Tetragonal Ag2Fe2Rh8Al3Ga from first principles

This crystal was modelled from MgFeRh4Al2 (P4/mmm) by replacing Mg by Ag, then replacing 25% of the Al by Ga in an ordered pattern.

PBEsol: plane-wave DFT (our DFT code), gave the structure
HSE06: hybrid DFT (our DFT code), at the PBEsol geometry
PET-OMat-S: machine-learned potential, relaxed for itself
r2SCAN: meta-GGA DFT (VASP), at the PBEsol geometry

Computing times, on virtual CPUs of a shared AMD EPYC server
Method | k-points | One run
PBEsol (our DFT code) | 5×5×5 | 80 s on 1 CPU
r2SCAN (VASP) | 5×5×5 | not given
MS1 (VASP) | 5×5×5 | not given
HSE06 (our DFT code) | 5×5×5 | 3.5 min on 16 CPUs
PET-OMat-S | n/a | under 1 s on 1 CPU
PBEsol+DMFT (w2dynamics) | 6×6×6 | not given
One run is the wall time to compute the 16-atom cell from scratch, at fixed geometry with those k-points, plus any analysis of its bands, orbitals and charges, which differs between methods. DMFT's k-points and times are for primitive cells, which can have fewer atoms, and one run covers its bands and all the iterations of its loop.

HSE06 tends to make a metal's bands too wide and its moments too large, so a GGA is often nearer to measurement. The density of states is a broadened average over interpolated bands, and can be 20% or more from the value at the Fermi level itself. Bulk Ag2Fe2Rh8Al3Ga was computed with parallel spins. At its relaxed geometry under PBEsol, one antiparallel start ends about 95 meV per magnetic atom higher, and no other order was tried.

The crystal is tetragonal, I4/mmm (No. 139), with a = 5.953 Å, c = 12.367 Å. Its sites are Ag 4e (0, 0, 0.2508); Ga 2a (0, 0, 0); Al 2b (0, 0, 1/2), 4d (0, 1/2, 1/4); Fe 4c (0, 1/2, 0); Rh 16m (0.250, 0.250, 0.1176).

Property | Method and value
Formation energy (eV/atom) | PBEsol gives −0.418, PET-OMat-S gives −0.424
Spin moment per atom (μB) | PBEsol gives 0.56, HSE06 gives 0.64, r2SCAN gives 0.60
Volume per atom (Å³) | PBEsol gives 13.69, PET-OMat-S gives 14.21
Bulk modulus (GPa) | PBEsol gives 209, PET-OMat-S gives 184
Density of states within 0.4 eV of E_F (states/eV per atom) | PBEsol gives 0.61, HSE06 gives 0.25, r2SCAN gives 0.45
Shear modulus (GPa) | PBEsol gives 76, PET-OMat-S gives 67
Debye temperature from elasticity (K) | PBEsol gives 387, PET-OMat-S gives 366

It has no band gap in PBEsol, and the states at the Fermi level are mainly Rh d. It has none in HSE06 either. Dynamical mean-field theory (PBEsol+DMFT in w2dynamics; U = 6.6 eV and J = 0.82 eV on Fe d; U = 4.5 eV and J = 0.67 eV on Rh d) describes the paramagnet at 600 K. Such results depend on U and J. The paramagnet is a bad metal, in which d electrons of Fe scatter too strongly to form quasiparticles, so it has no mass enhancement. It has unscreened d moments of up to 3.0 μB.

At 0 K, PBEsol finds no imaginary vibration at the zone centre.